Relaxed structures: SiSn

Biaxial strain was applied to SiSn in the (0001) plane. Positive strain is tensile. The atoms and the rest of the lattice relaxed, so that the only stress is the imposed one.

SiSn (R3m), relaxed in PBEsol (VASP):
{"group": "R3m", "cell": {"a": 4.214, "c": 41.883}, "sites": [["Si", "3a", 0, 0, 0.1253], ["Si", "3a", 0, 0, 0.1813], ["Si", "3a", 0, 0, 0.3753], ["Si", "3a", 0, 0, 0.6938], ["Sn", "3a", 0, 0, 0.4376], ["Sn", "3a", 0, 0, 0.632], ["Sn", "3a", 0, 0, 0.8688], ["Sn", "3a", 0, 0, 0.9358]]}

SiSn (R3m), -0.5% biaxial strain in the (0001) plane, relaxed in PBEsol (VASP):
{"group": "R3m", "cell": {"a": 4.192, "c": 41.996}, "sites": [["Si", "3a", 0, 0, 0.3062], ["Si", "3a", 0, 0, 0.6246], ["Si", "3a", 0, 0, 0.8189], ["Si", "3a", 0, 0, 0.8746], ["Sn", "3a", 0, 0, 0.0643], ["Sn", "3a", 0, 0, 0.1311], ["Sn", "3a", 0, 0, 0.3678], ["Sn", "3a", 0, 0, 0.5625]]}

SiSn (R3m), -1% biaxial strain in the (0001) plane, relaxed in PBEsol (VASP):
{"group": "R3m", "cell": {"a": 4.171, "c": 42.109}, "sites": [["Si", "3a", 0, 0, 0.1255], ["Si", "3a", 0, 0, 0.181], ["Si", "3a", 0, 0, 0.3754], ["Si", "3a", 0, 0, 0.6938], ["Sn", "3a", 0, 0, 0.4373], ["Sn", "3a", 0, 0, 0.6324], ["Sn", "3a", 0, 0, 0.869], ["Sn", "3a", 0, 0, 0.9356]]}

SiSn (R3m), -1.5% biaxial strain in the (0001) plane, relaxed in PBEsol (VASP):
{"group": "R3m", "cell": {"a": 4.15, "c": 42.222}, "sites": [["Si", "3a", 0, 0, 0.3063], ["Si", "3a", 0, 0, 0.6245], ["Si", "3a", 0, 0, 0.8191], ["Si", "3a", 0, 0, 0.8744], ["Sn", "3a", 0, 0, 0.0646], ["Sn", "3a", 0, 0, 0.1309], ["Sn", "3a", 0, 0, 0.3675], ["Sn", "3a", 0, 0, 0.5628]]}

SiSn (R3m), -1.5% biaxial strain in the (0001) plane, other dimensions held, relaxed in PBEsol (VASP):
{"group": "R3m", "cell": {"a": 4.15, "c": 41.883}, "sites": [["Si", "3a", 0, 0, 0.3061], ["Si", "3a", 0, 0, 0.6246], ["Si", "3a", 0, 0, 0.819], ["Si", "3a", 0, 0, 0.8746], ["Sn", "3a", 0, 0, 0.0645], ["Sn", "3a", 0, 0, 0.131], ["Sn", "3a", 0, 0, 0.3675], ["Sn", "3a", 0, 0, 0.5627]]}
